Orthorhombic CaCdZn2Se4 from first principles

This crystal was modelled from MgCdZn2Se4 (Pmm2; itself made from ZnSe by substitution) by replacing Mg by Ca.

Method
Structure relaxed by r2SCAN in our DFT code. Also run on that structure: the hybrid HSE06 (VASP). Relaxed separately: PBEsol (our DFT code) and the machine-learned potential PET-OMat-S.

Computing times, on virtual CPUs of a shared AMD EPYC server
Method | k-points | One run
r2SCAN (our DFT code) | 7×7×2 | 1.7 min on 1 CPU
PBEsol (our DFT code) | 7×7×2 | 49 s on 1 CPU
TASK (GPAW) | 7×7×2 | not given
TASK (VASP) | 7×7×2 | not given
DD-PBE0 (our DFT code) | 4×4×1 | 60 s on 1 CPU
HSE06 (VASP) | 4×4×1 | not given
PET-OMat-S | n/a | under 1 s on 1 CPU
One run is the wall time to compute the 8-atom cell from scratch, at fixed geometry with those k-points, plus any analysis of its bands, orbitals and charges, which differs between methods. One run of DD-PBE0 (our DFT code) leaves out the run for its permittivity.

A machine-learned potential finds that this structure, once disturbed, distorts and gains at least 17 meV per atom.

Structure
The crystal is orthorhombic (Pmm2). Its primitive cell in extended XYZ format, in Å:
8
Lattice="4.2 0 0 0 4.1887 0 0 0 12.271" pbc="T T T"
Ca 2.1 2.094 3.193
Zn 2.1 2.094 9.069
Zn 0 0 6.399
Se 2.1 0 10.401
Se 0 2.094 7.741
Se 2.1 0 5.058
Se 0 2.094 1.353
Cd 0 0 12.004

Ca has 4 Se at 2.79 to 2.80 Å; Zn has 4 Se at 2.48 to 2.49 Å; Cd has 4 Se at 2.64 to 2.65 Å.

Stability
At 0 K, PBEsol finds it unstable against strain.

Properties
Property | Method and value
Band gap (eV) | r2SCAN gives 1.71, HSE06 gives 2.22, PBEsol gives 1.15
Formation energy (eV/atom) | r2SCAN gives −1.073, PBEsol gives −0.867, PET-OMat-S gives −0.916
Volume per atom (Å³) | r2SCAN gives 26.98, PBEsol gives 26.40, PET-OMat-S gives 27.89
Harmonic-mean electron mass (m_e) | r2SCAN gives 0.165, PBEsol gives 0.132
Harmonic-mean hole mass (m_e) | r2SCAN gives 0.84, PBEsol gives 0.76
Highest TO phonon at Γ (cm⁻¹) | PBEsol gives 269, PET-OMat-S gives 259

In r2SCAN the gap is indirect; the valence edge is mainly Se p. TASK in the program VASP disagrees on the band gap, giving 2.78 eV.